Relaxed structures: Mg3ZnO4

A uniaxial stress strained Mg3ZnO4 along [110]. Positive strain is tensile. The atoms and the rest of the lattice relaxed, so that the only stress is the imposed one.

Mg3ZnO4 (Pm-3m), relaxed in PBE+U (Quantum ESPRESSO):
{"group": "Pm-3m", "cell": {"a": 4.276}, "sites": [["Mg", "3c", 0, 0.5, 0.5], ["O", "1b", 0.5, 0.5, 0.5], ["O", "3d", 0, 0, 0.5], ["Zn", "1a", 0, 0, 0]]}

Mg3ZnO4 (Pm-3m), relaxed in PBE+D3 (CP2K):
{"group": "Pm-3m", "cell": {"a": 4.27}, "sites": [["Mg", "3c", 0, 0.5, 0.5], ["O", "1b", 0.5, 0.5, 0.5], ["O", "3d", 0, 0, 0.5], ["Zn", "1a", 0, 0, 0]]}

Mg3ZnO4 (Pm-3m), -0.5% uniaxial strain along [110], relaxed in PBE (VASP):
{"group": "Cmmm", "cell": {"a": 6.012, "b": 6.044, "c": 4.281}, "sites": [["Mg", "2b", 0, 0.5, 0], ["Mg", "4f", 0.25, 0.25, 0.5], ["O", "2c", 0, 0.5, 0.5], ["O", "2d", 0, 0, 0.5], ["O", "4e", 0.25, 0.25, 0], ["Zn", "2a", 0, 0, 0]]}

Mg3ZnO4 (Pm-3m), -0.5% uniaxial strain along [110], relaxed in PBE+U (Quantum ESPRESSO):
{"group": "Cmmm", "cell": {"a": 6.017, "b": 6.048, "c": 4.283}, "sites": [["Mg", "2b", 0, 0.5, 0], ["Mg", "4f", 0.25, 0.25, 0.5], ["O", "2c", 0, 0.5, 0.5], ["O", "2d", 0, 0, 0.5], ["O", "4e", 0.25, 0.25, 0], ["Zn", "2a", 0, 0, 0]]}

Mg3ZnO4 (Pm-3m), -0.5% uniaxial strain along [110], relaxed in PBE+D3 (CP2K):
{"group": "Cmmm", "cell": {"a": 6.008, "b": 6.041, "c": 4.277}, "sites": [["Mg", "2b", 0, 0.5, 0], ["Mg", "4f", 0.25, 0.25, 0.5], ["O", "2c", 0, 0.5, 0.5], ["O", "2d", 0, 0, 0.5], ["O", "4e", 0.25, 0.25, 0], ["Zn", "2a", 0, 0, 0]]}

Mg3ZnO4 (Pm-3m), +0.5% uniaxial strain along [110], relaxed in PBE (VASP):
{"group": "Cmmm", "cell": {"a": 6.041, "b": 6.073, "c": 4.265}, "sites": [["Mg", "2b", 0, 0.5, 0], ["Mg", "4f", 0.25, 0.25, 0.5], ["O", "2c", 0, 0.5, 0.5], ["O", "2d", 0, 0, 0.5], ["O", "4e", 0.25, 0.25, 0], ["Zn", "2a", 0, 0, 0]]}

Mg3ZnO4 (Pm-3m), +0.5% uniaxial strain along [110], relaxed in PBE+U (Quantum ESPRESSO):
{"group": "Cmmm", "cell": {"a": 6.045, "b": 6.077, "c": 4.268}, "sites": [["Mg", "2b", 0, 0.5, 0], ["Mg", "4f", 0.25, 0.25, 0.5], ["O", "2c", 0, 0.5, 0.5], ["O", "2d", 0, 0, 0.5], ["O", "4e", 0.25, 0.25, 0], ["Zn", "2a", 0, 0, 0]]}

Mg3ZnO4 (Pm-3m), +0.5% uniaxial strain along [110], relaxed in PBE+D3 (CP2K):
{"group": "Cmmm", "cell": {"a": 6.036, "b": 6.068, "c": 4.262}, "sites": [["Mg", "2b", 0, 0.5, 0], ["Mg", "4f", 0.25, 0.25, 0.5], ["O", "2c", 0, 0.5, 0.5], ["O", "2d", 0, 0, 0.5], ["O", "4e", 0.25, 0.25, 0], ["Zn", "2a", 0, 0, 0]]}

Mg3ZnO4 (Pm-3m), +1% uniaxial strain along [110], relaxed in PBE (VASP):
{"group": "Cmmm", "cell": {"a": 6.04, "b": 6.103, "c": 4.256}, "sites": [["Mg", "2b", 0, 0.5, 0], ["Mg", "4f", 0.25, 0.25, 0.5], ["O", "2c", 0, 0.5, 0.5], ["O", "2d", 0, 0, 0.5], ["O", "4e", 0.25, 0.25, 0], ["Zn", "2a", 0, 0, 0]]}

Mg3ZnO4 (Pm-3m), +1% uniaxial strain along [110], relaxed in PBE+U (Quantum ESPRESSO):
{"group": "Cmmm", "cell": {"a": 6.043, "b": 6.107, "c": 4.259}, "sites": [["Mg", "2b", 0, 0.5, 0], ["Mg", "4f", 0.25, 0.25, 0.5], ["O", "2c", 0, 0.5, 0.5], ["O", "2d", 0, 0, 0.5], ["O", "4e", 0.25, 0.25, 0], ["Zn", "2a", 0, 0, 0]]}

Mg3ZnO4 (Pm-3m), +1% uniaxial strain along [110], relaxed in PBE+D3 (CP2K):
{"group": "Cmmm", "cell": {"a": 6.035, "b": 6.099, "c": 4.255}, "sites": [["Mg", "2b", 0, 0.5, 0], ["Mg", "4f", 0.25, 0.25, 0.5], ["O", "2c", 0, 0.5, 0.5], ["O", "2d", 0, 0, 0.5], ["O", "4e", 0.25, 0.25, 0], ["Zn", "2a", 0, 0, 0]]}

Mg3ZnO4 (Pm-3m), +1% uniaxial strain along [110], other dimensions held, relaxed in PBE (VASP):
{"group": "Cmmm", "cell": {"a": 6.043, "b": 6.103, "c": 4.273}, "sites": [["Mg", "2b", 0, 0.5, 0], ["Mg", "4f", 0.25, 0.25, 0.5], ["O", "2c", 0, 0.5, 0.5], ["O", "2d", 0, 0, 0.5], ["O", "4e", 0.25, 0.25, 0], ["Zn", "2a", 0, 0, 0]]}

Mg3ZnO4 (Pm-3m), +1% uniaxial strain along [110], other dimensions held, relaxed in PBE+U (Quantum ESPRESSO):
{"group": "Cmmm", "cell": {"a": 6.047, "b": 6.107, "c": 4.276}, "sites": [["Mg", "2b", 0, 0.5, 0], ["Mg", "4f", 0.25, 0.25, 0.5], ["O", "2c", 0, 0.5, 0.5], ["O", "2d", 0, 0, 0.5], ["O", "4e", 0.25, 0.25, 0], ["Zn", "2a", 0, 0, 0]]}

Mg3ZnO4 (Pm-3m), +1% uniaxial strain along [110], other dimensions held, relaxed in PBE+D3 (CP2K):
{"group": "Cmmm", "cell": {"a": 6.038, "b": 6.099, "c": 4.27}, "sites": [["Mg", "2b", 0, 0.5, 0], ["Mg", "4f", 0.25, 0.25, 0.5], ["O", "2c", 0, 0.5, 0.5], ["O", "2d", 0, 0, 0.5], ["O", "4e", 0.25, 0.25, 0], ["Zn", "2a", 0, 0, 0]]}
